GdScSn (I4/mmm)

This crystal was modelled from GdScSi (I4/mmm) by replacing Si by Sn.

Method
The geometry is from PBEsol (VASP, 500 eV cutoff) under symmetry constraints. Single-point runs followed with rMS-RPBEl (VASP). Values from the machine-learned potential PET-OMat-S follow a separate relaxation.

Computing times, on virtual CPUs of a shared Intel Xeon server
Method | k-points | One run
PBEsol (VASP) | 10×10×10 | 14 min on 16 CPUs
rMS-RPBEl (VASP) | 10×10×10 | 44 min on 12 CPUs
PET-OMat-S | n/a | under 1 s on 1 CPU
One run is the wall time to compute the 6-atom cell from scratch, at fixed geometry with those k-points, plus any analysis of its bands, orbitals and charges, which differs between methods.

PBEsol: Without U the 4f levels lie too near the Fermi level. rMS-RPBEl: Without U the 4f levels lie too near the Fermi level. rMS-RPBEl is a regularised meta-GGA “made simple”, meant for molecules on metals. The density of states is a broadened average over interpolated bands, and can be 20% or more from the value at the Fermi level itself. Bulk GdScSn was computed with parallel spins. At its relaxed geometry under PBEsol, one antiparallel start ends about 80 meV per magnetic atom higher, and no other order was tried.

Structure
The crystal is tetragonal, I4/mmm (No. 139), with a = 4.392 Å, c = 16.206 Å. Its sites are Sn 4e (0, 0, 0.3716); Sc 4c (0, 1/2, 0); Gd 4e (0, 0, 0.1750).

Stability
At 0 K, PET-OMat-S finds no imaginary vibration in a supercell of 24 atoms.

Properties
Property | PBEsol | PET-OMat-S | rMS-RPBEl
Formation energy (eV/atom) | −0.703 | −0.636 | n/a
Spin moment per atom (μB) | 2.59 | n/a | 2.65
Volume per atom (Å³) | 26.05 | 27.38 | n/a
Bulk modulus (GPa) | n/a | 54 | n/a
Density of states at E_F (states/eV per atom) | 1.10 | n/a | 0.60

It has no band gap in PBEsol, and the states at the Fermi level are mainly Sc d and Gd f.